Relaxed structures: LiF2H

Films of LiF2H with (10-10) faces were cut to different thicknesses. Each has the bulk's composition, and bare surfaces. Indices refer to the conventional cell of the ordered crystal (R-3m). The in-plane lattice was held at the bulk's, and all atoms relaxed.

LiF2H (R-3m), relaxed in HSE06 (VASP):
{"group": "R-3m", "cell": {"a": 2.988, "c": 13.121}, "sites": [["F", "6c", 0, 0, 0.4137], ["H", "3b", 0, 0, 0.5], ["Li", "3a", 0, 0, 0]]}

LiF2H (R-3m), relaxed in PBEsol+D3(BJ) (GPAW):
{"group": "R-3m", "cell": {"a": 2.959, "c": 13.158}, "sites": [["F", "6c", 0, 0, 0.4134], ["H", "3b", 0, 0, 0.5], ["Li", "3a", 0, 0, 0]]}

LiF2H (R-3m), relaxed in vdW-DF2 (SIESTA):
{"group": "R-3m", "cell": {"a": 3.052, "c": 13.369}, "sites": [["F", "6c", 0, 0, 0.4129], ["H", "3b", 0, 0, 0.5], ["Li", "3a", 0, 0, 0]]}

The (10-10) surface of LiF2H (R-3m), 4.3 Å film, relaxed in HSE06 (VASP):
20
Lattice="2.9879 0 0 0 13.1208 0 0 0 16.4483" pbc="T T F"
Li 1.494 8.814 6.398
F 0 9.686 6.624
F 1.494 1.188 6.697
H 1.494 2.164 6.793
H 0 11.097 6.988
F 1.494 3.535 7.092
F 0 12.018 7.288
F 1.494 7.516 7.629
Li 0 4.144 7.792
Li 1.494 0 8.224
H 1.494 6.56 8.224
Li 0 8.977 8.657
F 1.494 5.605 8.82
F 0 1.103 9.161
F 1.494 9.586 9.356
H 0 2.024 9.46
H 1.494 10.957 9.655
F 0 3.434 9.825
F 1.494 11.933 9.752
Li 1.494 4.307 10.051

The (10-10) surface of LiF2H (R-3m), 4.3 Å film, relaxed in PBEsol (Quantum ESPRESSO):
20
Lattice="2.9805 0 0 0 13.1092 0 0 0 16.4483" pbc="T T F"
Li 1.49 8.849 6.466
F 1.49 1.157 6.673
F 0 9.707 6.706
H 1.49 2.145 6.764
F 1.49 3.502 7.029
H 0 11.09 7.044
F 0 12.032 7.311
Li 0 4.114 7.727
F 1.49 7.56 7.706
Li 1.49 0 8.224
H 1.49 6.555 8.224
F 1.49 5.55 8.743
Li 0 8.995 8.721
F 0 1.077 9.137
H 0 2.019 9.404
F 1.49 9.607 9.419
F 0 3.403 9.743
H 1.49 10.965 9.684
F 1.49 11.953 9.775
Li 1.49 4.26 9.982

The (10-10) surface of LiF2H (R-3m), 4.3 Å film, relaxed in r2SCAN (VASP):
20
Lattice="2.9388 0 0 0 13.1095 0 0 0 16.4483" pbc="T T F"
Li 1.469 8.797 6.393
F 1.469 1.121 6.653
F 0 9.683 6.662
H 1.469 2.096 6.775
F 1.469 3.462 7.11
H 0 11.082 7.057
F 0 12.003 7.365
F 1.469 7.544 7.675
Li 0 4.111 7.815
Li 1.469 0 8.224
H 1.469 6.555 8.224
Li 0 8.999 8.633
F 1.469 5.565 8.773
F 0 1.107 9.083
F 1.469 9.647 9.338
H 0 2.027 9.391
H 1.469 11.013 9.673
F 0 3.427 9.786
F 1.469 11.989 9.795
Li 1.469 4.312 10.055

The (10-10) surface of LiF2H (R-3m), 4.3 Å film, relaxed in PBEsol+D3(BJ) (GPAW):
20
Lattice="2.9592 0 0 0 13.1579 0 0 0 16.4483" pbc="T T F"
Li 1.48 8.861 6.378
F 1.48 1.26 6.731
F 0 9.761 6.718
H 1.48 2.263 6.763
F 1.48 3.622 6.946
H 0 11.162 7.02
F 0 12.127 7.216
F 1.48 7.562 7.656
Li 0 4.203 7.764
Li 1.48 0 8.224
H 1.48 6.579 8.224
Li 0 8.955 8.684
F 1.48 5.596 8.793
F 0 1.031 9.232
H 0 1.996 9.429
F 1.48 9.536 9.503
F 0 3.397 9.73
H 1.48 10.895 9.685
F 1.48 11.898 9.718
Li 1.48 4.297 10.071

The (10-10) surface of LiF2H (R-3m), 4.3 Å film, relaxed in vdW-DF2 (SIESTA):
20
Lattice="3.0518 0 0 0 13.3688 0 0 0 16.4483" pbc="T T F"
Li 1.526 9.053 6.434
F 0 9.91 6.745
F 1.526 1.29 6.794
H 1.526 2.296 6.768
F 1.526 3.72 6.913
H 0 11.39 7.024
F 0 12.361 7.203
Li 0 4.289 7.677
F 1.526 7.684 7.65
Li 1.526 0 8.224
H 1.526 6.684 8.224
F 1.526 5.685 8.798
Li 0 9.08 8.771
F 0 1.008 9.245
H 0 1.979 9.424
F 1.526 9.649 9.535
F 0 3.459 9.703
H 1.526 11.073 9.681
F 1.526 12.079 9.654
Li 1.526 4.316 10.014

The (10-10) surface of LiF2H (R-3m), 5.2 Å film, relaxed in HSE06 (VASP):
24
Lattice="2.9879 0 0 0 13.1208 0 0 0 17.3103" pbc="T T F"
F 1.494 1.336 6.146
H 1.494 2.367 6.191
F 1.494 3.614 6.421
F 0 9.851 6.737
Li 1.494 8.994 7.106
H 0 11.076 7.051
Li 0 4.202 7.274
F 0 12.048 7.402
Li 1.494 0.239 7.541
F 1.494 5.494 8.254
H 1.494 6.537 8.337
F 1.494 7.774 8.424
F 0 0.973 8.886
H 0 2.211 8.973
F 0 3.253 9.056
Li 0 8.509 9.769
F 1.494 9.82 9.909
Li 1.494 4.545 10.036
Li 0 12.874 10.204
H 1.494 10.792 10.259
F 1.494 12.017 10.573
F 0 5.133 10.89
H 0 6.38 11.119
F 0 7.411 11.165

The (10-10) surface of LiF2H (R-3m), 5.2 Å film, relaxed in PBEsol (Quantum ESPRESSO):
24
Lattice="2.9805 0 0 0 13.1092 0 0 0 17.3103" pbc="T T F"
F 1.49 1.316 6.104
H 1.49 2.369 6.194
F 1.49 3.582 6.451
F 0 9.867 6.822
H 0 11.049 7.156
Li 0 4.22 7.309
Li 1.49 9.026 7.252
Li 1.49 0.255 7.503
F 0 12.043 7.531
F 1.49 5.451 8.227
H 1.49 6.514 8.348
F 1.49 7.719 8.471
F 0 1.021 8.84
H 0 2.226 8.962
F 0 3.288 9.083
Li 0 8.484 9.807
F 1.49 9.806 9.78
Li 1.49 4.519 10.002
Li 0 12.823 10.058
H 1.49 10.799 10.154
F 1.49 11.981 10.488
F 0 5.157 10.859
H 0 6.37 11.116
F 0 7.423 11.206

The (10-10) surface of LiF2H (R-3m), 5.2 Å film, relaxed in r2SCAN (VASP):
24
Lattice="2.9388 0 0 0 13.1095 0 0 0 17.3103" pbc="T T F"
F 1.469 1.194 6.157
H 1.469 2.231 6.238
F 1.469 3.463 6.522
F 0 9.902 6.844
Li 1.469 9.038 7.244
Li 0 4.186 7.329
H 0 11.06 7.278
Li 1.469 0.242 7.641
F 0 12.018 7.718
F 1.469 5.424 8.173
H 1.469 6.473 8.296
F 1.469 7.692 8.421
F 0 1.048 8.889
H 0 2.267 9.014
F 0 3.316 9.137
F 1.469 9.831 9.593
Li 0 8.497 9.67
Li 1.469 4.554 9.981
H 1.469 10.79 10.033
Li 0 12.812 10.066
F 1.469 11.947 10.467
F 0 5.276 10.789
H 0 6.509 11.073
F 0 7.546 11.153

The (10-10) surface of LiF2H (R-3m), 5.2 Å film, relaxed in vdW-DF2 (SIESTA):
24
Lattice="3.0518 0 0 0 13.3688 0 0 0 17.3103" pbc="T T F"
F 1.526 1.357 6.095
H 1.526 2.408 6.145
F 1.526 3.707 6.387
F 0 10.012 6.729
Li 1.526 9.148 7.097
H 0 11.281 7.057
Li 0 4.309 7.246
F 0 12.277 7.401
Li 1.526 0.252 7.522
F 1.526 5.581 8.258
H 1.526 6.643 8.367
F 1.526 7.926 8.471
F 0 0.987 8.839
H 0 2.269 8.944
F 0 3.331 9.052
Li 0 8.661 9.788
F 1.526 10.005 9.909
Li 1.526 4.603 10.064
Li 0 13.134 10.213
H 1.526 11.001 10.253
F 1.526 12.27 10.582
F 0 5.205 10.923
H 0 6.505 11.165
F 0 7.555 11.215
